Relaxed structures: YH6Cu3O6Cl3

In YH6Cu3O6Cl3, one Cl atom in 6 (14-fold site) was replaced by F, S or Se. All runs used one cell of 38 atoms, in which the atoms and the lattice relaxed.

YH6Cu3O6Cl3 (P-3m1), spin-polarized, not the ground state, relaxed in r2SCAN:
{"group": "P-3m1", "cell": {"a": 6.759, "c": 5.594}, "sites": [["Cl", "1b", 0, 0, 0.5], ["Cl", "2d", "1/3", "2/3", 0.6305], ["Cu", "3e", 0, 0.5, 0], ["H", "6i", 0.2069, 0.4137, 0.3047], ["O", "6i", 0.1911, 0.3822, 0.1334], ["Y", "1a", 0, 0, 0]]}

YH6Cu3O6Cl3 (P-3m1), spin-polarized, not the ground state, relaxed in PBEsol:
{"group": "P-3m1", "cell": {"a": 6.721, "c": 5.503}, "sites": [["Cl", "1b", 0, 0, 0.5], ["Cl", "2d", "1/3", "2/3", 0.6195], ["Cu", "3e", 0, 0.5, 0], ["H", "6i", 0.2109, 0.4217, 0.3116], ["O", "6i", 0.191, 0.382, 0.1358], ["Y", "1a", 0, 0, 0]]}

F substituting for Cl (14-fold site) in YH6Cu3O6Cl3 (P-3m1), 1 in 6, spin-polarized, not the ground state, relaxed in r2SCAN:
{"group": "P-3m1", "cell": {"a": 6.728, "c": 10.959}, "sites": [["Cl", "1b", 0, 0, 0.5], ["Cl", "2d", "1/3", "2/3", 0.0662], ["Cl", "2d", "1/3", "2/3", 0.5764], ["Cu", "6i", 0.0053, 0.5027, 0.7504], ["F", "1a", 0, 0, 0], ["H", "6i", 0.1847, 0.3694, 0.3973], ["H", "6i", 0.2191, 0.4381, 0.915], ["O", "6i", 0.186, 0.372, 0.3085], ["O", "6i", 0.1925, 0.385, 0.8304], ["Y", "2c", 0, 0, 0.2105]]}

F substituting for Cl (14-fold site) in YH6Cu3O6Cl3 (P-3m1), 1 in 6, spin-polarized, not the ground state, relaxed in PBEsol:
{"group": "P-3m1", "cell": {"a": 6.697, "c": 10.785}, "sites": [["Cl", "1b", 0, 0, 0.5], ["Cl", "2d", "1/3", "2/3", 0.0642], ["Cl", "2d", "1/3", "2/3", 0.5731], ["Cu", "6i", 0.0056, 0.5028, 0.7492], ["F", "1a", 0, 0, 0], ["H", "6i", 0.1874, 0.3748, 0.4022], ["H", "6i", 0.2217, 0.4434, 0.9173], ["O", "6i", 0.1858, 0.3716, 0.3105], ["O", "6i", 0.1923, 0.3845, 0.8305], ["Y", "2c", 0, 0, 0.2113]]}

S substituting for Cl (14-fold site) in YH6Cu3O6Cl3 (P-3m1), 1 in 6, spin-polarized, not the ground state, relaxed in r2SCAN (doubtful):
{"group": "P-3m1", "cell": {"a": 6.764, "c": 11.214}, "sites": [["Cl", "1b", 0, 0, 0.5], ["Cl", "2d", "1/3", "2/3", 0.0645], ["Cl", "2d", "1/3", "2/3", 0.5654], ["Cu", "6i", 0.0006, 0.5003, 0.7491], ["H", "6i", 0.2063, 0.4125, 0.402], ["H", "6i", 0.2077, 0.4155, 0.9014], ["O", "6i", 0.1914, 0.3827, 0.3165], ["O", "6i", 0.192, 0.3839, 0.8159], ["S", "1a", 0, 0, 0], ["Y", "2c", 0, 0, 0.2492]]}

S substituting for Cl (14-fold site) in YH6Cu3O6Cl3 (P-3m1), 1 in 6, spin-polarized, not the ground state, relaxed in PBEsol:
{"group": "P-3m1", "cell": {"a": 6.731, "c": 10.95}, "sites": [["Cl", "1b", 0, 0, 0.5], ["Cl", "2d", "1/3", "2/3", 0.0612], ["Cl", "2d", "1/3", "2/3", 0.5595], ["Cu", "6i", 0.0004, 0.5002, 0.7513], ["H", "6i", 0.2088, 0.4175, 0.9073], ["H", "6i", 0.2109, 0.4218, 0.4045], ["O", "6i", 0.192, 0.3839, 0.3159], ["O", "6i", 0.1922, 0.3844, 0.8179], ["S", "1a", 0, 0, 0], ["Y", "2c", 0, 0, 0.2469]]}

Se substituting for Cl (14-fold site) in YH6Cu3O6Cl3 (P-3m1), 1 in 6, spin-polarized, not the ground state, relaxed in r2SCAN:
{"group": "P-3m1", "cell": {"a": 6.767, "c": 11.389}, "sites": [["Cl", "1b", 0, 0, 0.5], ["Cl", "2d", "1/3", "2/3", 0.0656], ["Cl", "2d", "1/3", "2/3", 0.5638], ["Cu", "6i", 0.0001, 0.5, 0.2532], ["H", "6i", 0.2069, 0.4137, 0.896], ["H", "6i", 0.2082, 0.4165, 0.4028], ["O", "6i", 0.1916, 0.3832, 0.3188], ["O", "6i", 0.1918, 0.3837, 0.8118], ["Se", "1a", 0, 0, 0], ["Y", "2c", 0, 0, 0.2568]]}

Se substituting for Cl (14-fold site) in YH6Cu3O6Cl3 (P-3m1), 1 in 6, spin-polarized, not the ground state, relaxed in PBEsol (doubtful):
{"group": "P-3m1", "cell": {"a": 6.723, "c": 11.133}, "sites": [["Cl", "1b", 0, 0, 0.5], ["Cl", "2d", "1/3", "2/3", 0.0599], ["Cl", "2d", "1/3", "2/3", 0.5583], ["Cu", "6i", 0.0003, 0.5002, 0.7496], ["H", "6i", 0.2092, 0.4183, 0.9033], ["H", "6i", 0.2127, 0.4253, 0.4049], ["O", "6i", 0.1915, 0.3829, 0.8158], ["O", "6i", 0.1919, 0.3837, 0.3182], ["Se", "1a", 0, 0, 0], ["Y", "2c", 0, 0, 0.2556]]}
